Relaxed structures: Co2IrPd2Si5

Hydrostatic pressure was applied to Co2IrPd2Si5. The atoms and the lattice relaxed at each pressure.

Co2IrPd2Si5 (P4mm), unstable to distortion according to a learned potential, relaxed in r2SCAN (VASP):
{"group": "P4mm", "cell": {"a": 2.842, "c": 15.325}, "sites": [["Co", "1a", 0, 0, 0.4025], ["Co", "1a", 0, 0, 0.8022], ["Ir", "1a", 0, 0, 0.988], ["Pd", "1a", 0, 0, 0.2114], ["Pd", "1a", 0, 0, 0.5978], ["Si", "1b", 0.5, 0.5, 0.094], ["Si", "1b", 0.5, 0.5, 0.3198], ["Si", "1b", 0.5, 0.5, 0.4889], ["Si", "1b", 0.5, 0.5, 0.7132], ["Si", "1b", 0.5, 0.5, 0.8822]]}

Co2IrPd2Si5 (P4mm), at 3 GPa, relaxed in PBEsol (Quantum ESPRESSO):
{"group": "P4mm", "cell": {"a": 2.833, "c": 15.129}, "sites": [["Co", "1a", 0, 0, 0.4023], ["Co", "1a", 0, 0, 0.8017], ["Ir", "1a", 0, 0, 0.9887], ["Pd", "1a", 0, 0, 0.21], ["Pd", "1a", 0, 0, 0.5988], ["Si", "1b", 0.5, 0.5, 0.0953], ["Si", "1b", 0.5, 0.5, 0.3183], ["Si", "1b", 0.5, 0.5, 0.4898], ["Si", "1b", 0.5, 0.5, 0.7119], ["Si", "1b", 0.5, 0.5, 0.8832]]}

Co2IrPd2Si5 (P4mm), at 3 GPa, relaxed in r2SCAN (VASP):
{"group": "P4mm", "cell": {"a": 2.83, "c": 15.242}, "sites": [["Co", "1a", 0, 0, 0.4026], ["Co", "1a", 0, 0, 0.8016], ["Ir", "1a", 0, 0, 0.9882], ["Pd", "1a", 0, 0, 0.2111], ["Pd", "1a", 0, 0, 0.5983], ["Si", "1b", 0.5, 0.5, 0.0945], ["Si", "1b", 0.5, 0.5, 0.3197], ["Si", "1b", 0.5, 0.5, 0.4891], ["Si", "1b", 0.5, 0.5, 0.7128], ["Si", "1b", 0.5, 0.5, 0.882]]}

Co2IrPd2Si5 (P4mm), at 6 GPa, relaxed in PBEsol (Quantum ESPRESSO):
{"group": "P4mm", "cell": {"a": 2.821, "c": 15.061}, "sites": [["Co", "1a", 0, 0, 0.4025], ["Co", "1a", 0, 0, 0.8013], ["Ir", "1a", 0, 0, 0.9888], ["Pd", "1a", 0, 0, 0.2099], ["Pd", "1a", 0, 0, 0.599], ["Si", "1b", 0.5, 0.5, 0.0956], ["Si", "1b", 0.5, 0.5, 0.3183], ["Si", "1b", 0.5, 0.5, 0.49], ["Si", "1b", 0.5, 0.5, 0.7117], ["Si", "1b", 0.5, 0.5, 0.8829]]}

Co2IrPd2Si5 (P4mm), at 6 GPa, relaxed in r2SCAN (VASP):
{"group": "P4mm", "cell": {"a": 2.819, "c": 15.163}, "sites": [["Co", "1a", 0, 0, 0.4027], ["Co", "1a", 0, 0, 0.8012], ["Ir", "1a", 0, 0, 0.9883], ["Pd", "1a", 0, 0, 0.2109], ["Pd", "1a", 0, 0, 0.5986], ["Si", "1b", 0.5, 0.5, 0.0949], ["Si", "1b", 0.5, 0.5, 0.3196], ["Si", "1b", 0.5, 0.5, 0.4893], ["Si", "1b", 0.5, 0.5, 0.7125], ["Si", "1b", 0.5, 0.5, 0.8819]]}

Co2IrPd2Si5 (P4mm), at 9 GPa, relaxed in PBEsol (Quantum ESPRESSO):
{"group": "P4mm", "cell": {"a": 2.81, "c": 14.995}, "sites": [["Co", "1a", 0, 0, 0.4025], ["Co", "1a", 0, 0, 0.801], ["Ir", "1a", 0, 0, 0.9889], ["Pd", "1a", 0, 0, 0.2099], ["Pd", "1a", 0, 0, 0.5992], ["Si", "1b", 0.5, 0.5, 0.096], ["Si", "1b", 0.5, 0.5, 0.3183], ["Si", "1b", 0.5, 0.5, 0.4901], ["Si", "1b", 0.5, 0.5, 0.7115], ["Si", "1b", 0.5, 0.5, 0.8828]]}

Co2IrPd2Si5 (P4mm), at 9 GPa, relaxed in r2SCAN (VASP):
{"group": "P4mm", "cell": {"a": 2.808, "c": 15.094}, "sites": [["Co", "1a", 0, 0, 0.4028], ["Co", "1a", 0, 0, 0.8008], ["Ir", "1a", 0, 0, 0.9885], ["Pd", "1a", 0, 0, 0.2107], ["Pd", "1a", 0, 0, 0.5988], ["Si", "1b", 0.5, 0.5, 0.0953], ["Si", "1b", 0.5, 0.5, 0.3196], ["Si", "1b", 0.5, 0.5, 0.4895], ["Si", "1b", 0.5, 0.5, 0.7123], ["Si", "1b", 0.5, 0.5, 0.8817]]}
